Tetragonal Be2MgCdSe4 from first principles

Be2MgCdSe4 was modelled from BeCdSe2 (I-42d) by replacing 50% of the Cd by Zn in an ordered pattern, then replacing Zn by Mg.

Method
Structure relaxed by HSE06 in our DFT code. Relaxed separately: r2SCAN (our DFT code) and r2SCAN+rVV10+SOC (our DFT code).

Computing times, on virtual CPUs of a shared AMD EPYC server
Method | k-points | One run
HSE06 (our DFT code) | 6×6×6 | 70 s on 6 CPUs
r2SCAN (our DFT code) | 6×6×6 | 64 s on 1 CPU
mBEEF (VASP) | 6×6×6 | not given
r2SCAN+rVV10+SOC (our DFT code) | 6×6×6 | 76 s on 2 CPUs
HISS (our DFT code) | 3×3×3 | 58 s on 1 CPU
HSE06+BSE (VASP) | 6×6×6 | not given
One run is the wall time to compute the 8-atom cell from scratch, at fixed geometry with those k-points, plus any analysis of its bands, orbitals and charges, which differs between methods. Semilocal runs correct the energies, forces and stresses of HISS (our DFT code) for a coarse k-mesh, and a single run's time leaves them out. The time of a method with +BSE in its name includes its semilocal bands and screening, but not the run whose gap it borrows.

Structure
{"space_group": "I-4 (No. 82)", "abc_angstrom": [5.683, 5.683, 10.736], "angles": [90, 90, 90], "sites": [["Be", "2d", 0.5, 0, 0.25], ["Be", "2b", 0, 0, 0.5], ["Se", "8g", 0.2443, 0.1964, 0.3722], ["Mg", "2c", 0, 0.5, 0.25], ["Cd", "2a", 0, 0, 0]]}

Mg has 4 Se at 2.57 Å; Be has 4 Se at 2.25 Å; Cd has 4 Se at 2.64 Å.

Properties
Band gap (eV): HSE06 gives 3.33, r2SCAN gives 2.90, r2SCAN+rVV10+SOC gives 2.78
Formation energy (eV/atom): HSE06 gives −0.977, r2SCAN gives −0.993, r2SCAN+rVV10+SOC gives −0.982
Volume per atom (Å³): HSE06 gives 21.67, r2SCAN gives 21.74, r2SCAN+rVV10+SOC gives 21.50
Harmonic-mean electron mass (m_e): r2SCAN gives 0.220, r2SCAN+rVV10+SOC gives 0.222
Harmonic-mean hole mass (m_e): r2SCAN gives 0.41, r2SCAN+rVV10+SOC gives 0.39

In HSE06 the gap is direct. In VASP, PBEsol gives a harmonic-mean hole mass of 0.36 m_e (while in our DFT code it gives 0.54 m_e). Excitons were added by the Bethe-Salpeter equation (HSE06+BSE, in VASP), on r2SCAN bands moved rigidly to the gap of HSE06. The equation's k-mesh and limited bands can put its refractive index 5% off, or 10% near the absorption edge. HSE06's gap is often 1 to 3 eV too narrow in a wide-gap crystal, and about 1 eV in a thin film, which puts the excitons too low by as much, and an index up to 15% too high. In HSE06+BSE, the mean refractive index at 589 nm is 2.68.

Stability
At 0 K, HSE06 finds no imaginary vibration at the zone centre.